Relaxed structures: K2InBiIBr5

In K2InBiIBr5, every K atom was replaced by Na, Rb or Cs. Each began in the structure of K2InBiIBr5, and the atoms and the lattice relaxed within its symmetry.

K2InBiIBr5 (P1), relaxed in PBEsol:
10
Lattice="4.0025 2.5225 7.0049 -3.877 2.4508 6.9559 0.001 -4.6108 6.8602" pbc="T T T"
K 0.028 0.02 0.123
Bi 0.075 0.142 6.305
Br -2.213 -0.191 7.992
Br 1.333 -1.728 8.089
Br 0.894 2.237 8.102
K -0.138 0.193 10.564
I 3.289 0.349 11.472
Br -1.459 -2.603 11.627
Br -1.374 3.02 11.794
In 0.128 0.17 16.534

Na2InBiIBr5 (P1), relaxed in r2SCAN:
10
Lattice="3.9058 2.3107 7.0687 -3.6588 2.297 6.9307 0.1109 -4.3995 6.9227" pbc="T T T"
Bi 0.15 0.109 6.394
Br 1.011 -1.962 8.189
Br -2.069 0.367 8.222
Br 1.461 1.867 8.246
Na 0.002 0.107 10.343
Br -1.107 -2.223 11.772
I 2.801 0.125 11.817
Br -1.013 2.46 11.865
In 0.289 0.092 16.488
Na 0.426 0.192 20.639

Rb2InBiIBr5 (P1), relaxed in r2SCAN:
10
Lattice="4.1508 2.6412 6.9274 -4.0321 2.5563 6.8889 -0.0139 -4.7902 6.7783" pbc="T T T"
Rb 0.02 0.006 0.391
Bi 0.066 0.161 6.19
Br -2.231 -0.361 7.807
Br 1.463 -1.662 7.946
Br 0.726 2.349 7.97
Rb -0.161 0.217 10.678
I 3.571 0.445 11.239
Br -1.567 -2.839 11.418
Br -1.525 3.3 11.636
In 0.105 0.197 16.321

Rb2InBiIBr5 (P1), held on the lattice of K2InBiIBr5, relaxed in PBEsol:
10
Lattice="4.0019 2.523 7.0048 -3.8779 2.4512 6.9567 0.0001 -4.6099 6.8599" pbc="T T T"
Rb 0.025 0.021 0.356
Bi 0.07 0.139 6.271
Br -2.198 -0.423 7.901
Br 1.477 -1.609 8.06
Br 0.675 2.314 8.054
Rb -0.14 0.2 10.702
I 3.486 0.36 11.377
Br -1.544 -2.735 11.566
Br -1.427 3.187 11.778
In 0.127 0.165 16.541

Rb2InBiIBr5 (P1), held on the lattice of K2InBiIBr5, relaxed in r2SCAN:
10
Lattice="4.0594 2.5564 7.1127 -3.891 2.478 7.0415 0.0164 -4.6856 6.9615" pbc="T T T"
Rb 0.027 0.032 0.372
Bi 0.092 0.135 6.36
Br -2.203 -0.423 7.974
Br 1.5 -1.641 8.164
Br 0.696 2.317 8.155
Rb -0.13 0.192 10.851
I 3.533 0.381 11.558
Br -1.476 -2.791 11.741
Br -1.389 3.201 11.971
In 0.172 0.149 16.767
